Relaxed structures: HfTiGeSi3

One point defect at a time was put into HfTiGeSi3: Hf-on-Ge antisite; B interstitial. The perfect cell has 36 atoms. Its lattice was held, and the atoms relaxed.

A neutral Hf-on-Ge antisite in HfTiGeSi3 (C2), 36-atom cell, relaxed in PBEsol:
36
Lattice="0 8.4357 0 -7.3991 -4.2179 -0.0007 -2.4656 -4.2179 8.7668" pbc="T T T"
Hf -4.933 -1.446 0
Si -4.933 1.321 0
Ge -2.449 2.858 0.007
Ti -4.933 4.071 0
Ti -0.055 4.249 0.008
Si -2.483 5.564 0.044
Si -6.111 -3.416 2.128
Si -1.22 -0.756 2.192
Si -3.719 0.693 2.18
Hf -6.146 2.126 2.183
Hf -1.215 2.069 2.187
Si -3.663 3.47 2.209
Si -1.213 4.961 2.215
Hf -3.655 -2.14 2.286
Si -6.15 -0.698 2.272
Ti -7.392 -4.176 4.327
Si -4.956 -2.854 4.401
Ge -7.404 -1.334 4.383
Ge -2.466 -1.27 4.383
Ti -4.939 0.042 4.439
Si -7.375 1.364 4.365
Si -2.466 1.374 4.383
Ge -4.927 2.884 4.383
Ti -2.466 4.241 4.383
Hf -8.676 -6.357 6.48
Si -6.181 -4.916 6.494
Si -8.612 -3.525 6.585
Si -3.719 -3.475 6.552
Hf -6.185 -2.092 6.583
Si -3.712 -0.756 6.575
Si -8.668 -0.748 6.557
Si -6.22 0.802 6.637
Hf -3.717 2.069 6.579
Si -9.848 -7.089 8.722
Ti -4.877 -4.187 8.759
Ge -2.483 2.858 8.76

A neutral B interstitial in HfTiGeSi3 (C2), 36-atom cell, relaxed in PBEsol:
37
Lattice="0 8.4357 0 -7.3991 -4.2179 -0.0007 -2.4656 -4.2179 8.7668" pbc="T T T"
Ge -4.967 -1.357 0.016
Ti -2.529 0.088 0.031
Si -0.018 1.34 0
Ti -4.936 4.179 0.028
Ti -0.029 4.245 0.006
Si -2.497 5.607 0.023
Ge -0.039 7.115 0.004
B -3.785 2.105 0.994
Si -6.215 -3.447 2.199
Hf -3.735 -2.101 2.203
Si -6.22 -0.73 2.204
Si -1.232 -0.703 2.188
Hf -6.144 2.11 2.168
Hf -1.322 2.12 2.166
Si -1.249 5.005 2.212
Si -3.778 3.645 2.344
Si -3.671 0.607 2.37
Ti -7.426 -4.2 4.38
Si -4.976 -2.852 4.4
Ge -7.449 -1.351 4.377
Ge -2.443 -1.375 4.356
Ti -4.992 0.008 4.409
Si -7.408 1.35 4.381
Si -2.519 1.412 4.389
Ge -4.989 2.862 4.413
Ti -2.485 4.241 4.413
Si -8.717 -3.459 6.485
Si -3.657 -0.696 6.473
Hf -8.653 -6.321 6.574
Si -6.203 -4.922 6.592
Si -3.731 -3.444 6.591
Hf -6.204 -2.092 6.582
Si -8.666 -0.71 6.594
Si -6.2 0.78 6.592
Hf -3.739 2.125 6.591
Si -7.642 -3.003 8.596
Ge -4.76 -1.186 8.609
